Relaxed structures: Fe4Co3NiB4

In Fe4Co3NiB4, every Ni atom was replaced by Mn, Pd or Pt. Each began in the structure of Fe4Co3NiB4, and the atoms and the lattice relaxed within its symmetry.

Fe4Co3MnB4 (Amm2), spin-polarized, relaxed in PBEsol (VASP):
{"group": "Amm2", "cell": {"a": 7.078, "b": 4.147, "c": 6.989}, "sites": [["B", "8f", 0.2504, 0.2433, 0.9991], ["Co", "2a", 0, 0, 0.9178], ["Co", "4c", 0.1656, 0, 0.2529], ["Fe", "2b", 0.5, 0, 0.0853], ["Fe", "2b", 0.5, 0, 0.414], ["Fe", "4c", 0.3369, 0, 0.7468], ["Mn", "2a", 0, 0, 0.5873]]}

Fe4Co3PtB4 (Amm2), spin-polarized, relaxed in PBEsol (VASP):
{"group": "Amm2", "cell": {"a": 7.087, "b": 4.265, "c": 7.16}, "sites": [["B", "8f", 0.2551, 0.2277, 0.9978], ["Co", "2a", 0, 0, 0.918], ["Co", "4c", 0.1769, 0, 0.2529], ["Fe", "2b", 0.5, 0, 0.0873], ["Fe", "2b", 0.5, 0, 0.4174], ["Fe", "4c", 0.339, 0, 0.7476], ["Pt", "2a", 0, 0, 0.5851]]}
